Relaxed structures: Ti3C2Si

In Ti3C2Si, one Ti atom in 24 (6-fold site) was replaced by Al or Zn. All runs used one cell of 48 atoms, in which the atoms and the lattice relaxed.

Ti3C2Si (P63/mmc), relaxed in HSE12s:
{"group": "P6_3/mmc", "cell": {"a": 3.042, "c": 17.585}, "sites": [["C", "4f", "1/3", "2/3", 0.5723], ["Si", "2b", 0, 0, 0.25], ["Ti", "2a", 0, 0, 0], ["Ti", "4f", "1/3", "2/3", 0.1349]]}

Al substituting for Ti (6-fold site) in Ti3C2Si (P63/mmc), 1 in 24, relaxed in r2SCAN:
{"group": "P-3m1", "cell": {"a": 6.133, "c": 17.67}, "sites": [["Al", "1a", 0, 0, 0], ["C", "2d", "1/3", "2/3", 0.0721], ["C", "2d", "1/3", "2/3", 0.4273], ["C", "6i", 0.1667, 0.3333, 0.5725], ["C", "6i", 0.1667, 0.3334, 0.9275], ["Si", "2c", 0, 0, 0.2497], ["Si", "6i", 0.0009, 0.5004, 0.7502], ["Ti", "1b", 0, 0, 0.5], ["Ti", "2d", "1/3", "2/3", 0.6351], ["Ti", "2d", "1/3", "2/3", 0.8654], ["Ti", "3e", 0, 0.5, 0], ["Ti", "3f", 0, 0.5, 0.5], ["Ti", "6i", 0.1659, 0.3317, 0.1342], ["Ti", "6i", 0.1666, 0.3332, 0.3648]]}

Al substituting for Ti (6-fold site) in Ti3C2Si (P63/mmc), 1 in 24, relaxed in PBEsol:
{"group": "P-3m1", "cell": {"a": 6.084, "c": 17.576}, "sites": [["Al", "1a", 0, 0, 0], ["C", "2d", "1/3", "2/3", 0.0717], ["C", "2d", "1/3", "2/3", 0.4277], ["C", "6i", 0.1667, 0.3334, 0.5722], ["C", "6i", 0.1669, 0.3337, 0.9277], ["Si", "2c", 0, 0, 0.2498], ["Si", "6i", 0, 0.5, 0.2498], ["Ti", "1b", 0, 0, 0.5], ["Ti", "2d", "1/3", "2/3", 0.6349], ["Ti", "2d", "1/3", "2/3", 0.8655], ["Ti", "3e", 0, 0.5, 0], ["Ti", "3f", 0, 0.5, 0.5], ["Ti", "6i", 0.166, 0.332, 0.134], ["Ti", "6i", 0.1666, 0.3332, 0.3651]]}

Al substituting for Ti (6-fold site) in Ti3C2Si (P63/mmc), 1 in 24, relaxed in r2SCAN+D3(BJ)-ATM:
{"group": "P-3m1", "cell": {"a": 6.113, "c": 17.617}, "sites": [["Al", "1a", 0, 0, 0], ["C", "2d", "1/3", "2/3", 0.0721], ["C", "2d", "1/3", "2/3", 0.4273], ["C", "6i", 0.1666, 0.3333, 0.5725], ["C", "6i", 0.1667, 0.3333, 0.9275], ["Si", "2c", 0, 0, 0.2497], ["Si", "6i", 0.001, 0.5005, 0.7502], ["Ti", "1b", 0, 0, 0.5], ["Ti", "2d", "1/3", "2/3", 0.6353], ["Ti", "2d", "1/3", "2/3", 0.8652], ["Ti", "3e", 0, 0.5, 0], ["Ti", "3f", 0, 0.5, 0.5], ["Ti", "6i", 0.1659, 0.3317, 0.1345], ["Ti", "6i", 0.1666, 0.3332, 0.3646]]}

Al substituting for Ti (6-fold site) in Ti3C2Si (P63/mmc), 1 in 24, relaxed in HSE06:
{"group": "P-3m1", "cell": {"a": 6.097, "c": 17.602}, "sites": [["Al", "1a", 0, 0, 0], ["C", "2d", "1/3", "2/3", 0.072], ["C", "2d", "1/3", "2/3", 0.4274], ["C", "6i", 0.1666, 0.3332, 0.5723], ["C", "6i", 0.167, 0.3341, 0.9274], ["Si", "2c", 0, 0, 0.2497], ["Si", "6i", 0.0014, 0.5007, 0.75], ["Ti", "1b", 0, 0, 0.5], ["Ti", "2d", "1/3", "2/3", 0.6349], ["Ti", "2d", "1/3", "2/3", 0.8653], ["Ti", "3e", 0, 0.5, 0], ["Ti", "3f", 0, 0.5, 0.5], ["Ti", "6i", 0.1658, 0.3316, 0.134], ["Ti", "6i", 0.1665, 0.3331, 0.3651]]}

Al substituting for Ti (6-fold site) in Ti3C2Si (P63/mmc), 1 in 24, relaxed in HSE12s:
{"group": "P-3m1", "cell": {"a": 6.085, "c": 17.572}, "sites": [["Al", "1a", 0, 0, 0], ["C", "2d", "1/3", "2/3", 0.072], ["C", "2d", "1/3", "2/3", 0.4274], ["C", "6i", 0.1666, 0.3332, 0.5723], ["C", "6i", 0.1671, 0.3342, 0.9274], ["Si", "2c", 0, 0, 0.2496], ["Si", "6i", 0.0013, 0.5007, 0.75], ["Ti", "1b", 0, 0, 0.5], ["Ti", "2d", "1/3", "2/3", 0.6348], ["Ti", "2d", "1/3", "2/3", 0.8653], ["Ti", "3e", 0, 0.5, 0], ["Ti", "3f", 0, 0.5, 0.5], ["Ti", "6i", 0.1658, 0.3317, 0.134], ["Ti", "6i", 0.1665, 0.3331, 0.3651]]}

Zn substituting for Ti (6-fold site) in Ti3C2Si (P63/mmc), 1 in 24, relaxed in r2SCAN:
{"group": "P-3m1", "cell": {"a": 6.15, "c": 17.682}, "sites": [["C", "2d", "1/3", "2/3", 0.0713], ["C", "2d", "1/3", "2/3", 0.4279], ["C", "6i", 0.167, 0.3339, 0.5725], ["C", "6i", 0.171, 0.342, 0.9245], ["Si", "2c", 0, 0, 0.2499], ["Si", "6i", 0.0088, 0.5044, 0.2505], ["Ti", "1b", 0, 0, 0.5], ["Ti", "2d", "1/3", "2/3", 0.6357], ["Ti", "2d", "1/3", "2/3", 0.8627], ["Ti", "3e", 0, 0.5, 0], ["Ti", "3f", 0, 0.5, 0.5], ["Ti", "6i", 0.1656, 0.3311, 0.1336], ["Ti", "6i", 0.1666, 0.3333, 0.3654], ["Zn", "1a", 0, 0, 0]]}

Zn substituting for Ti (6-fold site) in Ti3C2Si (P63/mmc), 1 in 24, relaxed in PBEsol:
{"group": "P-3m1", "cell": {"a": 6.098, "c": 17.584}, "sites": [["C", "2d", "1/3", "2/3", 0.0711], ["C", "2d", "1/3", "2/3", 0.4281], ["C", "6i", 0.1669, 0.3338, 0.5722], ["C", "6i", 0.1708, 0.3416, 0.925], ["Si", "2c", 0, 0, 0.2499], ["Si", "6i", 0.0068, 0.5034, 0.2504], ["Ti", "1b", 0, 0, 0.5], ["Ti", "2d", "1/3", "2/3", 0.6353], ["Ti", "2d", "1/3", "2/3", 0.8631], ["Ti", "3e", 0, 0.5, 0], ["Ti", "3f", 0, 0.5, 0.5], ["Ti", "6i", 0.1656, 0.3311, 0.1335], ["Ti", "6i", 0.1666, 0.3333, 0.3656], ["Zn", "1a", 0, 0, 0]]}

Zn substituting for Ti (6-fold site) in Ti3C2Si (P63/mmc), 1 in 24, relaxed in r2SCAN+D3(BJ)-ATM:
{"group": "P-3m1", "cell": {"a": 6.129, "c": 17.628}, "sites": [["C", "2d", "1/3", "2/3", 0.0713], ["C", "2d", "1/3", "2/3", 0.4278], ["C", "6i", 0.167, 0.3339, 0.5725], ["C", "6i", 0.1709, 0.3418, 0.9246], ["Si", "2c", 0, 0, 0.2499], ["Si", "6i", 0.0085, 0.5042, 0.2505], ["Ti", "1b", 0, 0, 0.5], ["Ti", "2d", "1/3", "2/3", 0.636], ["Ti", "2d", "1/3", "2/3", 0.8625], ["Ti", "3e", 0, 0.5, 0], ["Ti", "3f", 0, 0.5, 0.5], ["Ti", "6i", 0.1656, 0.3312, 0.1338], ["Ti", "6i", 0.1666, 0.3333, 0.3652], ["Zn", "1a", 0, 0, 0]]}

Zn substituting for Ti (6-fold site) in Ti3C2Si (P63/mmc), 1 in 24, relaxed in HSE06:
{"group": "P-3m1", "cell": {"a": 6.115, "c": 17.616}, "sites": [["C", "2d", "1/3", "2/3", 0.0713], ["C", "2d", "1/3", "2/3", 0.4278], ["C", "6i", 0.1669, 0.3338, 0.5723], ["C", "6i", 0.1714, 0.3427, 0.9243], ["Si", "2c", 0, 0, 0.2499], ["Si", "6i", 0.0069, 0.5035, 0.2508], ["Ti", "1b", 0, 0, 0.5], ["Ti", "2d", "1/3", "2/3", 0.6352], ["Ti", "2d", "1/3", "2/3", 0.8628], ["Ti", "3e", 0, 0.5, 0], ["Ti", "3f", 0, 0.5, 0.5], ["Ti", "6i", 0.1657, 0.3314, 0.1335], ["Ti", "6i", 0.1666, 0.3332, 0.3657], ["Zn", "1a", 0, 0, 0]]}

Zn substituting for Ti (6-fold site) in Ti3C2Si (P63/mmc), 1 in 24, relaxed in HSE12s:
{"group": "P-3m1", "cell": {"a": 6.104, "c": 17.59}, "sites": [["C", "2d", "1/3", "2/3", 0.0713], ["C", "2d", "1/3", "2/3", 0.4278], ["C", "6i", 0.1669, 0.3338, 0.5723], ["C", "6i", 0.1714, 0.3429, 0.9243], ["Si", "2c", 0, 0, 0.2498], ["Si", "6i", 0.0066, 0.5033, 0.2509], ["Ti", "1b", 0, 0, 0.5], ["Ti", "2d", "1/3", "2/3", 0.6351], ["Ti", "2d", "1/3", "2/3", 0.8628], ["Ti", "3e", 0, 0.5, 0], ["Ti", "3f", 0, 0.5, 0.5], ["Ti", "6i", 0.1657, 0.3314, 0.1335], ["Ti", "6i", 0.1666, 0.3331, 0.3658], ["Zn", "1a", 0, 0, 0]]}
